Computed properties of Na2AgNbO4 (I-42m)

Na2AgNbO4 was modelled from Na2TlNbO4 (I-42m) by replacing Tl by Ag.

We optimised the atoms and lattice with plane-wave r2SCAN in our DFT code, keeping the symmetry. For comparison we relaxed it with the hybrid HSE06 (VASP) and PBEsol (our DFT code).

Computing times, on virtual CPUs of a shared AMD EPYC server
Method | k-points | One run
r2SCAN (our DFT code) | 6×6×6 | 47 s on 1 CPU
PBEsol (our DFT code) | 6×6×6 | 28 s on 1 CPU
r2SCAN+D3(BJ) (our DFT code) | 6×6×6 | 32 s on 1 CPU
DD-RSH-CAM (VASP) | 3×3×3 | not given
HSE06 (VASP) | 3×3×3 | not given
RPA@r2SCAN (VASP) | n/a | not given
One run is the wall time to compute the 8-atom cell from scratch, at fixed geometry with those k-points, plus any analysis of its bands, orbitals and charges, which differs between methods. One run of DD-RSH-CAM (VASP) leaves out the run for its permittivity. Semilocal runs correct the energies, forces and stresses of HSE06 (VASP) for a coarse k-mesh, and a single run's time leaves them out. The RPA's time for a cell covers about twenty starts of its program, on the primitive cell and several k-meshes, which count as one run.

The cell's proportions changed by 59% as it relaxed. The HSE06 k-mesh is coarse, which can put its gap about 0.05 eV off.

data_Na2AgNbO4
_symmetry_space_group_name_H-M 'I-42m'
_symmetry_Int_Tables_number 121
_cell_length_a 5.033
_cell_length_b 5.033
_cell_length_c 10.022
_cell_angle_alpha 90
_cell_angle_beta 90
_cell_angle_gamma 90
loop_
_atom_site_label
_atom_site_fract_x
_atom_site_fract_y
_atom_site_fract_z
O1 0.2098 0.2098 0.3899
Na1 0 0.5 0.25
Nb1 0 0 0.5
Ag1 0 0 0

Na has 4 O at 2.28 Å; Nb has 4 O at 1.86 Å; Ag has 4 O at 2.34 Å.

Band gap (eV): r2SCAN gives 2.23, HSE06 gives 3.39, PBEsol gives 1.71
Formation energy (eV/atom): r2SCAN gives −2.014, HSE06 gives −1.959, PBEsol gives −1.841
Volume per atom (Å³): r2SCAN gives 15.87, HSE06 gives 16.14, PBEsol gives 15.72
Mean static permittivity: r2SCAN gives 6.0, PBEsol gives 6.5
Bulk modulus (GPa): PBEsol gives 56
Harmonic-mean electron mass (m_e): r2SCAN gives 0.644, HSE06 gives 0.643, PBEsol gives 0.637

In r2SCAN the gap is indirect; the valence edge is mainly O p and Ag d; the conduction edge is mainly Na s, Ag s and O s. The hybrid DD-RSH-CAM in the program VASP disagrees on the band gap, giving 5.38 eV.

At 0 K, r2SCAN finds no imaginary vibration at the zone centre. The RPA's numerical error is about 5 meV per atom in a crystal with a clear gap and 15 in one without, or at times three times that, so it doesn't resolve smaller differences. In RPA@r2SCAN (VASP), at the r2SCAN geometry, this crystal's formation energy from the elements is −1.971 eV/atom.